Relaxed structures: ZrGa2Al

In ZrGa2Al, every Al atom was replaced by Si, Ge or In. Each began in the structure of ZrGa2Al, and the atoms and the lattice relaxed within its symmetry.

ZrGa2Al (P4/mmm), relaxed in PBEsol (our DFT code):
{"group": "P4/mmm", "cell": {"a": 4.089, "c": 3.999}, "sites": [["Al", "1c", 0.5, 0.5, 0], ["Ga", "2e", 0, 0.5, 0.5], ["Zr", "1a", 0, 0, 0]]}

ZrGa2Al (P4/mmm), relaxed in LDA (VASP):
{"group": "P4/mmm", "cell": {"a": 4.056, "c": 3.965}, "sites": [["Al", "1c", 0.5, 0.5, 0], ["Ga", "2e", 0, 0.5, 0.5], ["Zr", "1a", 0, 0, 0]]}

ZrGa2Al (P4/mmm), relaxed in MS-B86bl (VASP):
{"group": "P4/mmm", "cell": {"a": 4.122, "c": 4.025}, "sites": [["Al", "1c", 0.5, 0.5, 0], ["Ga", "2e", 0, 0.5, 0.5], ["Zr", "1a", 0, 0, 0]]}

ZrGa2Al (P4/mmm), relaxed in HSE06 (our DFT code):
{"group": "P4/mmm", "cell": {"a": 4.116, "c": 4.036}, "sites": [["Al", "1c", 0.5, 0.5, 0], ["Ga", "2e", 0, 0.5, 0.5], ["Zr", "1a", 0, 0, 0]]}

ZrGa2Si (P4/mmm), unstable to distortion according to a learned potential, relaxed in LDA (VASP):
{"group": "P4/mmm", "cell": {"a": 3.844, "c": 4.356}, "sites": [["Ga", "2e", 0, 0.5, 0.5], ["Si", "1c", 0.5, 0.5, 0], ["Zr", "1a", 0, 0, 0]]}

ZrGa2Si (P4/mmm), unstable to distortion according to a learned potential, relaxed in r2SCAN (our DFT code) (doubtful: it relaxed to a cell whose proportions differ from the given one's by over 8%):
{"group": "P4/mmm", "cell": {"a": 3.999, "c": 4.191}, "sites": [["Ga", "2e", 0, 0.5, 0.5], ["Si", "1c", 0.5, 0.5, 0], ["Zr", "1a", 0, 0, 0]]}

ZrGa2Si (P4/mmm), unstable to distortion according to a learned potential, relaxed in MS-B86bl (VASP):
{"group": "P4/mmm", "cell": {"a": 3.92, "c": 4.377}, "sites": [["Ga", "2e", 0, 0.5, 0.5], ["Si", "1c", 0.5, 0.5, 0], ["Zr", "1a", 0, 0, 0]]}

ZrGa2Si (P4/mmm), unstable to distortion according to a learned potential, relaxed in HSE06 (our DFT code):
{"group": "P4/mmm", "cell": {"a": 3.938, "c": 4.312}, "sites": [["Ga", "2e", 0, 0.5, 0.5], ["Si", "1c", 0.5, 0.5, 0], ["Zr", "1a", 0, 0, 0]]}

ZrGa2Ge (P4/mmm), relaxed in LDA (VASP):
{"group": "P4/mmm", "cell": {"a": 4.003, "c": 4.176}, "sites": [["Ga", "2e", 0, 0.5, 0.5], ["Ge", "1c", 0.5, 0.5, 0], ["Zr", "1a", 0, 0, 0]]}

ZrGa2Ge (P4/mmm), relaxed in r2SCAN (our DFT code):
{"group": "P4/mmm", "cell": {"a": 4.059, "c": 4.243}, "sites": [["Ga", "2e", 0, 0.5, 0.5], ["Ge", "1c", 0.5, 0.5, 0], ["Zr", "1a", 0, 0, 0]]}

ZrGa2Ge (P4/mmm), relaxed in MS-B86bl (VASP):
{"group": "P4/mmm", "cell": {"a": 4.052, "c": 4.262}, "sites": [["Ga", "2e", 0, 0.5, 0.5], ["Ge", "1c", 0.5, 0.5, 0], ["Zr", "1a", 0, 0, 0]]}

ZrGa2Ge (P4/mmm), relaxed in HSE06 (our DFT code):
{"group": "P4/mmm", "cell": {"a": 4.02, "c": 4.319}, "sites": [["Ga", "2e", 0, 0.5, 0.5], ["Ge", "1c", 0.5, 0.5, 0], ["Zr", "1a", 0, 0, 0]]}

ZrGa2In (P4/mmm), relaxed in LDA (VASP):
{"group": "P4/mmm", "cell": {"a": 4.251, "c": 3.976}, "sites": [["Ga", "2e", 0, 0.5, 0.5], ["In", "1c", 0.5, 0.5, 0], ["Zr", "1a", 0, 0, 0]]}

ZrGa2In (P4/mmm), relaxed in r2SCAN (our DFT code):
{"group": "P4/mmm", "cell": {"a": 4.326, "c": 4.039}, "sites": [["Ga", "2e", 0, 0.5, 0.5], ["In", "1c", 0.5, 0.5, 0], ["Zr", "1a", 0, 0, 0]]}

ZrGa2In (P4/mmm), relaxed in MS-B86bl (VASP):
{"group": "P4/mmm", "cell": {"a": 4.34, "c": 4.018}, "sites": [["Ga", "2e", 0, 0.5, 0.5], ["In", "1c", 0.5, 0.5, 0], ["Zr", "1a", 0, 0, 0]]}

ZrGa2In (P4/mmm), relaxed in HSE06 (our DFT code):
{"group": "P4/mmm", "cell": {"a": 4.301, "c": 4.098}, "sites": [["Ga", "2e", 0, 0.5, 0.5], ["In", "1c", 0.5, 0.5, 0], ["Zr", "1a", 0, 0, 0]]}

ZrGa2Si (P4/mmm), held on the lattice of ZrGa2Al, relaxed in PBEsol (our DFT code):
{"group": "P4/mmm", "cell": {"a": 4.089, "c": 3.999}, "sites": [["Ga", "2e", 0, 0.5, 0.5], ["Si", "1c", 0.5, 0.5, 0], ["Zr", "1a", 0, 0, 0]]}

ZrGa2Si (P4/mmm), held on the lattice of ZrGa2Al, relaxed in LDA (VASP):
{"group": "P4/mmm", "cell": {"a": 4.056, "c": 3.964}, "sites": [["Ga", "2e", 0, 0.5, 0.5], ["Si", "1c", 0.5, 0.5, 0], ["Zr", "1a", 0, 0, 0]]}

ZrGa2Si (P4/mmm), held on the lattice of ZrGa2Al, relaxed in r2SCAN (our DFT code):
{"group": "P4/mmm", "cell": {"a": 4.108, "c": 4.023}, "sites": [["Ga", "2e", 0, 0.5, 0.5], ["Si", "1c", 0.5, 0.5, 0], ["Zr", "1a", 0, 0, 0]]}

ZrGa2Si (P4/mmm), held on the lattice of ZrGa2Al, relaxed in MS-B86bl (VASP):
{"group": "P4/mmm", "cell": {"a": 4.122, "c": 4.025}, "sites": [["Ga", "2e", 0, 0.5, 0.5], ["Si", "1c", 0.5, 0.5, 0], ["Zr", "1a", 0, 0, 0]]}

ZrGa2Si (P4/mmm), held on the lattice of ZrGa2Al, relaxed in HSE06 (our DFT code):
{"group": "P4/mmm", "cell": {"a": 4.116, "c": 4.036}, "sites": [["Ga", "2e", 0, 0.5, 0.5], ["Si", "1c", 0.5, 0.5, 0], ["Zr", "1a", 0, 0, 0]]}
